Relaxed structures: CaMg5Ag2

Films of CaMg5Ag2 with (100) faces were cut to different thicknesses. Each has the bulk's composition, and bare surfaces. Indices refer to the conventional cell of the ordered crystal (Immm). The in-plane lattice was held at the bulk's, and all atoms relaxed.

CaMg5Ag2 (Immm), relaxed in PBEsol:
{"group": "Immm", "cell": {"a": 3.804, "b": 8.694, "c": 10.915}, "sites": [["Ag", "4j", 0, 0.5, 0.2613], ["Ca", "2a", 0, 0, 0], ["Mg", "2d", 0, 0.5, 0], ["Mg", "8l", 0, 0.199, 0.3519]]}

The (100) surface of CaMg5Ag2 (Immm), 5.4 Å film, relaxed in r2SCAN:
24
Lattice="8.7269 0 0 0 11.0009 0 0 0 16.6115" pbc="T T F"
Mg 0 5.5 6.154
Mg 2.64 1.647 6.435
Mg 6.087 1.647 6.435
Mg 2.64 9.354 6.435
Mg 6.087 9.354 6.435
Ag 0 2.681 6.478
Ca 4.363 5.5 6.506
Ag 0 8.319 6.478
Ca 0 0 8.306
Mg 4.363 0 8.306
Ag 4.363 2.931 8.306
Mg 1.709 3.946 8.306
Mg 7.017 3.946 8.306
Mg 1.709 7.055 8.306
Mg 7.017 7.055 8.306
Ag 4.363 8.07 8.306
Ag 0 2.681 10.134
Ca 4.363 5.5 10.106
Ag 0 8.319 10.134
Mg 2.64 1.647 10.176
Mg 6.087 1.647 10.176
Mg 2.64 9.354 10.176
Mg 6.087 9.354 10.176
Mg 0 5.5 10.457

The (100) surface of CaMg5Ag2 (Immm), 5.4 Å film, relaxed in PBEsol:
24
Lattice="8.6943 0 0 0 10.9146 0 0 0 16.6115" pbc="T T F"
Mg 0 5.457 6.146
Mg 2.618 1.641 6.423
Mg 6.076 1.641 6.423
Mg 2.618 9.274 6.423
Mg 6.076 9.274 6.423
Ag 0 2.659 6.533
Ca 4.347 5.457 6.528
Ag 0 8.256 6.533
Ca 0 0 8.306
Mg 4.347 0 8.306
Ag 4.347 2.897 8.306
Mg 1.724 3.928 8.306
Mg 6.97 3.928 8.306
Mg 1.724 6.987 8.306
Mg 6.97 6.987 8.306
Ag 4.347 8.018 8.306
Ag 0 2.659 10.078
Ca 4.347 5.457 10.084
Ag 0 8.256 10.078
Mg 2.618 1.641 10.189
Mg 6.076 1.641 10.189
Mg 2.618 9.274 10.189
Mg 6.076 9.274 10.189
Mg 0 5.457 10.466

The (100) surface of CaMg5Ag2 (Immm), 7.2 Å film, relaxed in r2SCAN:
32
Lattice="8.7269 0 0 0 11.0009 0 0 0 18.4172" pbc="T T F"
Mg 0 5.5 6.227
Mg 2.604 1.642 6.392
Mg 6.123 1.642 6.392
Ag 0 2.692 6.388
Ag 0 8.309 6.388
Mg 2.604 9.359 6.392
Mg 6.123 9.359 6.392
Ca 4.363 5.5 6.533
Ca 0 0 8.161
Mg 4.363 0 8.217
Ag 4.363 2.88 8.21
Ag 4.363 8.121 8.21
Mg 1.719 3.894 8.274
Mg 7.008 3.894 8.274
Mg 1.719 7.107 8.274
Mg 7.008 7.107 8.274
Mg 2.645 1.607 10.143
Mg 6.082 1.607 10.143
Mg 2.645 9.394 10.143
Mg 6.082 9.394 10.143
Ag 0 2.62 10.207
Mg 0 5.5 10.2
Ag 0 8.381 10.207
Ca 4.363 5.5 10.256
Ca 0 0 11.884
Ag 4.363 2.809 12.029
Mg 1.76 3.858 12.025
Mg 6.967 3.858 12.025
Mg 1.76 7.143 12.025
Mg 6.967 7.143 12.025
Ag 4.363 8.192 12.029
Mg 4.363 0 12.19

The (100) surface of CaMg5Ag2 (Immm), 7.2 Å film, relaxed in PBEsol:
32
Lattice="8.6943 0 0 0 10.9146 0 0 0 18.4172" pbc="T T F"
Mg 0 5.457 6.21
Mg 2.584 1.638 6.386
Mg 6.111 1.638 6.386
Ag 0 2.673 6.437
Ag 0 8.241 6.437
Mg 2.584 9.276 6.386
Mg 6.111 9.276 6.386
Ca 4.347 5.457 6.567
Ca 0 0 8.165
Mg 4.347 0 8.2
Ag 4.347 2.854 8.226
Ag 4.347 8.061 8.226
Mg 1.724 3.876 8.287
Mg 6.97 3.876 8.287
Mg 1.724 7.039 8.287
Mg 6.97 7.039 8.287
Mg 2.623 1.582 10.13
Mg 6.071 1.582 10.13
Mg 2.623 9.333 10.13
Mg 6.071 9.333 10.13
Ag 0 2.603 10.191
Mg 0 5.457 10.217
Ag 0 8.311 10.191
Ca 4.347 5.457 10.252
Ca 0 0 11.85
Ag 4.347 2.784 11.98
Mg 1.764 3.819 12.031
Mg 6.931 3.819 12.031
Mg 1.764 7.095 12.031
Mg 6.931 7.095 12.031
Ag 4.347 8.131 11.98
Mg 4.347 0 12.207

The (100) surface of CaMg5Ag2 (Immm), 9.0 Å film, relaxed in r2SCAN:
40
Lattice="8.7269 0 0 0 11.0009 0 0 0 20.2229" pbc="T T F"
Mg 0 5.5 6.223
Mg 2.599 1.629 6.348
Mg 6.128 1.629 6.348
Mg 2.599 9.372 6.348
Mg 6.128 9.372 6.348
Ag 0 2.676 6.368
Ca 4.363 5.5 6.43
Ag 0 8.325 6.368
Ag 4.363 2.897 8.094
Ag 4.363 8.104 8.094
Ca 0 0 8.175
Mg 4.363 0 8.192
Mg 1.735 3.892 8.207
Mg 6.992 3.892 8.207
Mg 1.735 7.109 8.207
Mg 6.992 7.109 8.207
Mg 2.675 1.671 10.111
Mg 6.052 1.671 10.111
Ag 0 2.624 10.111
Mg 0 5.5 10.111
Ca 4.363 5.5 10.111
Ag 0 8.377 10.111
Mg 2.675 9.33 10.111
Mg 6.052 9.33 10.111
Ca 0 0 12.048
Mg 4.363 0 12.031
Mg 1.735 3.892 12.015
Mg 6.992 3.892 12.015
Mg 1.735 7.109 12.015
Mg 6.992 7.109 12.015
Ag 4.363 2.897 12.129
Ag 4.363 8.104 12.129
Ca 4.363 5.5 13.793
Mg 2.599 1.629 13.875
Mg 6.128 1.629 13.875
Ag 0 2.676 13.855
Ag 0 8.325 13.855
Mg 2.599 9.372 13.875
Mg 6.128 9.372 13.875
Mg 0 5.5 14

The (100) surface of CaMg5Ag2 (Immm), 9.0 Å film, relaxed in PBEsol:
40
Lattice="8.6943 0 0 0 10.9146 0 0 0 20.2229" pbc="T T F"
Mg 0 5.457 6.213
Mg 2.578 1.627 6.34
Mg 6.116 1.627 6.34
Mg 2.578 9.287 6.34
Mg 6.116 9.287 6.34
Ag 0 2.656 6.428
Ag 0 8.259 6.428
Ca 4.347 5.457 6.466
Ag 4.347 2.866 8.109
Ag 4.347 8.048 8.109
Ca 0 0 8.189
Mg 4.347 0 8.176
Mg 1.742 3.866 8.228
Mg 6.952 3.866 8.228
Mg 1.742 7.049 8.228
Mg 6.952 7.049 8.228
Mg 2.659 1.644 10.111
Mg 6.035 1.644 10.111
Ag 0 2.601 10.111
Mg 0 5.457 10.111
Ca 4.347 5.457 10.111
Ag 0 8.314 10.111
Mg 2.659 9.271 10.111
Mg 6.035 9.271 10.111
Ca 0 0 12.034
Mg 4.347 0 12.047
Mg 1.742 3.866 11.995
Mg 6.952 3.866 11.995
Mg 1.742 7.049 11.995
Mg 6.952 7.049 11.995
Ag 4.347 2.866 12.114
Ag 4.347 8.048 12.114
Ag 0 2.656 13.795
Ca 4.347 5.457 13.757
Ag 0 8.259 13.795
Mg 2.578 1.627 13.883
Mg 6.116 1.627 13.883
Mg 2.578 9.287 13.883
Mg 6.116 9.287 13.883
Mg 0 5.457 14.01
